Computed properties of InGa2B2Bi5 (R3m)

This crystal was derived from InGa2B2Sb5 (R3m; itself made from InGa4Sb5 by substitution) by replacing Sb by Bi.

How was it computed?
We optimised the atoms and lattice with plane-wave r2SCAN in VASP, keeping the symmetry. For comparison we relaxed it with PBEsol (VASP) and the machine-learned potential MACE-MPA-0.

Computing times, on virtual CPUs of a shared Intel Xeon server
Method | k-points | One run
r2SCAN (VASP) | 8×8×8 | 3.6 min on 16 CPUs
PBEsol (VASP) | 8×8×8 | 3.1 min on 6 CPUs
TASK (VASP) | 8×8×8 | 26 min on 8 CPUs
HSE06 (VASP) | 5×5×5 | 1.8 h on 16 CPUs
MACE-MPA-0 | n/a | under 1 s on 1 CPU
One run is the wall time to compute the 10-atom cell from scratch, at fixed geometry with those k-points, plus any analysis of its bands, orbitals and charges, which differs between methods.

The density of states is a broadened average over interpolated bands, and can be 20% or more from the value at the Fermi level itself.

Where are the atoms?
data_InGa2B2Bi5
_symmetry_space_group_name_H-M 'R3m'
_symmetry_Int_Tables_number 160
_cell_length_a 4.28
_cell_length_b 4.28
_cell_length_c 54.221
_cell_angle_alpha 90
_cell_angle_beta 90
_cell_angle_gamma 120
loop_
_atom_site_label
_atom_site_fract_x
_atom_site_fract_y
_atom_site_fract_z
B1 0 0 0.0022
B2 0 0 0.199
Ga1 0 0 0.3988
Ga2 0 0 0.8017
In1 0 0 0.602
Bi1 0 0 0.0462
Bi2 0 0 0.4491
Bi3 0 0 0.8524
Bi4 0 0 0.2427
Bi5 0 0 0.6558

What does the calculation predict?
Property | Method and value
Formation energy (eV/atom) | r2SCAN gives 0.442, PBEsol gives 0.499, MACE-MPA-0 gives 0.423
Volume per atom (Å³) | r2SCAN gives 28.68, PBEsol gives 28.12, MACE-MPA-0 gives 28.23
Bulk modulus (GPa) | MACE-MPA-0 gives 43
Density of states at E_F (states/eV per atom) | r2SCAN gives 0.17, PBEsol gives 0.19

It has no band gap in r2SCAN.

What is known of its stability?
At 0 K, MACE-MPA-0 finds no imaginary vibration in a supercell of 40 atoms. In r2SCAN it is unstable against its elements.